Relaxed structures: Ca2ZrPbO6

In Ca2ZrPbO6, a fraction x of the Ca atoms was replaced by Sr. Every composition used one cell of 10 atoms with 2 of these sites, and the atoms and the lattice relaxed.

Ca2ZrPbO6 (R3), relaxed in vdW-DF2 (VASP):
{"group": "R3", "cell": {"a": 5.833, "c": 15.066}, "sites": [["Ca", "3a", 0, 0, 0.4992], ["Ca", "3a", 0, 0, 0.998], ["O", "9b", 0.0083, 0.6164, 0.548], ["O", "9b", 0.033, 0.4001, 0.0441], ["Pb", "3a", 0, 0, 0.7778], ["Zr", "3a", 0, 0, 0.2787]]}

Ca2ZrPbO6 (R3), relaxed in r2SCAN (our DFT code):
{"group": "R3", "cell": {"a": 5.704, "c": 14.547}, "sites": [["Ca", "3a", 0, 0, 0.4981], ["Ca", "3a", 0, 0, 0.9984], ["O", "9b", 0.067, 0.7226, 0.7876], ["O", "9b", 0.0713, 0.3599, 0.29], ["Pb", "3a", 0, 0, 0.2205], ["Zr", "3a", 0, 0, 0.7206]]}

SrCaZrPbO6 (R3), relaxed in vdW-DF2 (VASP):
{"group": "R3", "cell": {"a": 5.955, "c": 14.881}, "sites": [["Ca", "3a", 0, 0, 0.499], ["O", "9b", 0.0002, 0.6073, 0.4572], ["O", "9b", 0.0945, 0.3633, 0.2911], ["Pb", "3a", 0, 0, 0.2197], ["Sr", "3a", 0, 0, 0.985], ["Zr", "3a", 0, 0, 0.7219]]}

SrCaZrPbO6 (R3), relaxed in HSE06 (our DFT code):
{"group": "R3", "cell": {"a": 5.788, "c": 14.399}, "sites": [["Ca", "3a", 0, 0, 0.4963], ["O", "9b", 0.0695, 0.7341, 0.793], ["O", "9b", 0.0986, 0.3555, 0.292], ["Pb", "3a", 0, 0, 0.2179], ["Sr", "3a", 0, 0, 0.9806], ["Zr", "3a", 0, 0, 0.7206]]}

Sr2ZrPbO6 (R3), relaxed in HSE06 (our DFT code):
{"group": "R3", "cell": {"a": 5.873, "c": 14.253}, "sites": [["O", "9b", 0.0088, 0.4303, 0.0337], ["O", "9b", 0.0946, 0.7583, 0.8692], ["Pb", "3a", 0, 0, 0.7823], ["Sr", "3a", 0, 0, 0.0284], ["Sr", "3a", 0, 0, 0.5281], ["Zr", "3a", 0, 0, 0.2823]]}
